Relaxed structures: Ga2Al5As4Sb3

One point defect at a time was put into Ga2Al5As4Sb3: Al vacancy (site 4 of 5); Sb-on-As antisite (site 1 of 4); Sb vacancy (site 3 of 3). The perfect cell has 42 atoms. Its lattice was held, and the atoms relaxed.

A neutral Al vacancy (site 4 of 5) in Ga2Al5As4Sb3 (R3m), 42-atom cell, spin-polarized, relaxed in r2SCAN (VASP):
41
Lattice="0 7.2142 0 6.2477 3.6071 0 -2.0826 -1.2024 -23.7949" pbc="T T T"
Ga -0.003 2.403 -23.745
Ga 4.16 2.403 -23.748
Ga 2.078 6.008 -23.748
Sb -0.007 2.4 -21.104
Sb 4.164 2.412 -21.107
Sb 2.088 6.007 -21.107
Al -0.002 -0.001 -20.028
Al 2.083 3.607 -20.028
Al 4.163 7.213 -20.028
As 2.055 3.591 -17.622
As 0.024 7.201 -17.621
As 4.165 7.241 -17.621
Al -0.001 4.811 -16.954
Al 2.083 8.415 -16.954
As 2.084 1.203 -14.48
As 0.001 4.81 -14.48
As 4.166 4.81 -14.522
Al -0.008 2.4 -13.797
Al 4.166 2.417 -13.797
Al 2.094 6.007 -13.797
As -0.003 2.403 -11.295
As 4.168 2.414 -11.295
As 2.092 6.01 -11.295
Al 2.085 3.608 -10.566
Al 0.004 7.215 -10.566
Al 4.168 7.217 -10.566
Sb 2.084 3.608 -7.869
Sb 0.003 7.215 -7.869
Sb 4.168 7.217 -7.869
Ga 2.085 1.204 -6.865
Ga 0.003 4.811 -6.865
Ga 4.167 4.811 -6.865
Sb 2.082 1.202 -4.232
Sb -0.001 4.81 -4.232
Sb 4.164 4.809 -4.232
Al 0 2.405 -3.198
Al 4.164 2.404 -3.195
Al 2.081 6.011 -3.195
As -0.003 2.403 -0.75
As 4.161 2.402 -0.747
As 2.078 6.009 -0.747

A neutral Al vacancy (site 4 of 5) in Ga2Al5As4Sb3 (R3m), 42-atom cell, spin-polarized, relaxed in PBEsol (VASP) (doubtful):
41
Lattice="0 7.209 0 6.2432 3.6045 0 -2.0811 -1.2015 -23.7649" pbc="T T T"
Ga -0.002 2.402 -23.689
Ga 2.072 6.008 -23.685
Ga 4.158 9.604 -23.685
Sb -0.023 2.389 -21.045
Sb 4.149 2.402 -21.041
Sb 2.074 5.996 -21.041
Al -0.019 -0.004 -19.929
Al 2.066 3.596 -19.938
Al 4.149 7.194 -19.929
As -0.066 0.026 -17.513
As 2.154 3.647 -17.528
As 4.152 7.139 -17.513
Al 2.074 1.211 -16.964
Al 0.005 4.795 -16.964
As 4.184 4.818 -14.703
As 2.093 1.211 -14.47
As 0.014 4.811 -14.47
Al -0.028 2.387 -13.832
Al 4.176 2.461 -13.845
Al 2.138 5.991 -13.845
As -0.006 2.4 -11.311
As 4.169 2.422 -11.322
As 2.101 6.004 -11.322
Al 2.085 3.607 -10.589
Al 0.011 7.208 -10.59
Al 4.167 7.219 -10.59
Sb 2.077 3.602 -7.879
Sb 0.006 7.206 -7.879
Sb 4.162 7.216 -7.879
Ga 2.08 1.202 -6.862
Ga 0 4.805 -6.862
Ga 4.163 4.807 -6.878
Sb 2.078 1.202 -4.227
Sb -0.001 4.804 -4.227
Sb 4.163 4.806 -4.239
Al -0.004 2.401 -3.173
Al 4.161 2.405 -3.181
Al 2.082 6.005 -3.181
As -0.006 2.399 -0.712
As 4.158 2.402 -0.721
As 2.078 6.004 -0.721

A neutral Sb-on-As antisite (site 1 of 4) in Ga2Al5As4Sb3 (R3m), 42-atom cell, relaxed in r2SCAN (VASP):
42
Lattice="0 7.2142 0 6.2477 3.6071 0 -2.0826 -1.2024 -23.7949" pbc="T T T"
Ga -1.987 -1.147 -23.741
Ga -0.101 2.462 -23.74
Ga 2.082 5.896 -23.74
Sb -0.013 2.413 -21.103
Sb 4.179 2.413 -21.104
Sb 2.083 5.996 -21.103
Al 0.007 0.004 -20.114
Al 2.083 3.6 -20.113
Al 4.159 7.218 -20.113
As 0.005 0.003 -17.659
As 2.084 3.601 -17.658
As 4.161 7.218 -17.658
Al 2.082 1.202 -16.906
Al 0.001 4.809 -16.919
Al 4.166 4.81 -16.919
As 2.082 1.202 -14.452
As 0.001 4.809 -14.461
As 4.165 4.811 -14.461
Al -0.001 2.406 -13.709
Al 4.166 2.405 -13.715
Al 2.083 6.011 -13.709
As 0 2.406 -11.251
As 4.167 2.406 -11.26
As 2.084 6.012 -11.251
Al -0.002 -0.001 -10.511
Al 2.086 3.606 -10.51
Al 4.166 7.218 -10.51
Sb -0.012 -0.007 -7.851
Sb 2.094 3.6 -7.85
Sb 4.165 7.228 -7.85
Ga 2.064 1.192 -6.89
Ga 0.017 4.8 -6.89
Ga 4.165 4.829 -6.89
Sb 2.053 1.185 -4.263
Sb 0.03 4.792 -4.263
Sb 4.166 4.844 -4.263
Al 4.165 2.405 -3.401
Al 0 2.405 -3.223
Al 2.083 6.012 -3.223
As -0.001 2.404 -0.759
Sb 4.163 2.403 -0.778
As 2.081 6.012 -0.759

A neutral Sb-on-As antisite (site 1 of 4) in Ga2Al5As4Sb3 (R3m), 42-atom cell, relaxed in PBEsol (VASP) (doubtful: it relaxed to a cell whose proportions differ from the given one's by over 8%):
42
Lattice="0 7.209 0 6.2432 3.6045 0 -2.0811 -1.2015 -23.7649" pbc="T T T"
Ga -1.985 -1.146 -23.713
Ga -0.1 2.459 -23.712
Ga 2.08 5.893 -23.712
Sb -0.013 2.411 -21.083
Sb 4.175 2.411 -21.084
Sb 2.081 5.993 -21.083
Al 0.007 0.004 -20.091
Al 2.082 3.597 -20.091
Al 4.156 7.213 -20.091
As 0.005 0.003 -17.634
As 2.082 3.598 -17.634
As 4.157 7.213 -17.634
Al 2.081 1.201 -16.885
Al 0.001 4.806 -16.9
Al 4.163 4.807 -16.9
As 2.08 1.201 -14.428
As 0.001 4.805 -14.439
As 4.162 4.807 -14.439
Al -0.001 2.404 -13.69
Al 4.163 2.404 -13.698
Al 2.081 6.006 -13.69
As 0 2.404 -11.229
As 4.163 2.404 -11.24
As 2.082 6.007 -11.229
Al -0.003 -0.001 -10.493
Al 2.085 3.602 -10.493
Al 4.162 7.213 -10.493
Sb -0.013 -0.007 -7.838
Sb 2.094 3.597 -7.838
Sb 4.162 7.224 -7.838
Ga 2.063 1.191 -6.883
Ga 0.018 4.795 -6.884
Ga 4.162 4.827 -6.884
Sb 2.05 1.183 -4.264
Sb 0.032 4.788 -4.264
Sb 4.162 4.843 -4.264
Al 4.162 2.403 -3.399
Al 0 2.403 -3.219
Al 2.081 6.007 -3.219
As -0.001 2.402 -0.753
Sb 4.161 2.402 -0.776
As 2.08 6.007 -0.753

A neutral Sb vacancy (site 3 of 3) in Ga2Al5As4Sb3 (R3m), 42-atom cell, spin-polarized, relaxed in r2SCAN (VASP):
41
Lattice="0 7.2142 0 6.2477 3.6071 0 -2.0826 -1.2024 -23.7949" pbc="T T T"
Ga -0.003 2.408 -23.627
Ga 2.084 6.008 -23.627
Sb -0.016 2.424 -20.991
Sb 2.091 5.988 -20.991
Al -0.4 -0.231 -20.226
Al 2.513 3.324 -20.226
Al 4.135 7.729 -20.226
As -0.023 -0.013 -17.753
As 2.112 3.589 -17.757
As 4.164 7.249 -17.757
Al 2.087 1.205 -16.977
Al 0 4.81 -16.988
Al 4.166 4.809 -16.988
As 2.073 1.197 -14.498
As 0.012 4.803 -14.505
As 4.166 4.823 -14.505
Al 4.167 2.406 -13.758
Al 0 2.405 -13.734
Al 2.083 6.012 -13.734
As 0 2.405 -11.253
As 4.166 2.405 -11.27
As 2.083 6.012 -11.253
Al -0.001 -0.001 -10.498
Al 2.085 3.606 -10.5
Al 4.165 7.217 -10.5
Sb 0 0 -7.808
Sb 2.084 3.606 -7.812
Sb 4.165 7.216 -7.812
Ga 2.084 1.203 -6.831
Ga 0.001 4.808 -6.834
Ga 4.164 4.811 -6.834
Sb 2.077 1.199 -4.18
Sb -0.001 4.814 -4.181
Sb 4.168 4.806 -4.181
Al -0.001 2.41 -3.176
Al 4.159 2.401 -3.173
Al 2.086 6.008 -3.176
As 0 2.439 -0.693
As 4.132 2.386 -0.688
As 2.112 5.995 -0.693
Ga -0.002 -0.001 -0.379

A neutral Sb vacancy (site 3 of 3) in Ga2Al5As4Sb3 (R3m), 42-atom cell, spin-polarized, relaxed in PBEsol (VASP) (doubtful: it relaxed to a cell whose proportions differ from the given one's by over 8%):
41
Lattice="0 7.209 0 6.2432 3.6045 0 -2.0811 -1.2015 -23.7649" pbc="T T T"
Ga -0.005 2.403 -23.584
Ga 2.078 6.003 -23.584
Sb -0.015 2.422 -20.95
Sb 2.09 5.985 -20.95
Al -0.428 -0.247 -20.225
Al 2.538 3.309 -20.227
Al 4.135 7.753 -20.227
As -0.021 -0.012 -17.751
As 2.112 3.588 -17.757
As 4.163 7.244 -17.757
Al 2.088 1.205 -16.973
Al 0.001 4.808 -16.983
Al 4.164 4.806 -16.983
As 2.071 1.196 -14.489
As 0.015 4.799 -14.495
As 4.164 4.822 -14.495
Al 4.166 2.405 -13.752
Al 0.001 2.404 -13.721
Al 2.083 6.008 -13.721
As 4.164 2.404 -11.26
As 0.001 2.403 -11.236
As 2.082 6.008 -11.236
Al -0.001 -0.001 -10.48
Al 2.085 3.603 -10.485
Al 4.163 7.213 -10.485
Sb -0.001 -0.001 -7.791
Sb 2.083 3.603 -7.799
Sb 4.161 7.211 -7.799
Ga 2.082 1.202 -6.819
Ga 0.001 4.802 -6.82
Ga 4.159 4.808 -6.82
Sb 2.077 1.199 -4.173
Sb -0.002 4.807 -4.173
Sb 4.162 4.804 -4.173
Al -0.002 2.403 -3.158
Al 4.159 2.401 -3.157
Al 2.08 6.006 -3.158
As -0.003 2.439 -0.671
As 4.124 2.381 -0.668
As 2.111 5.987 -0.671
Ga -0.004 -0.002 -0.337
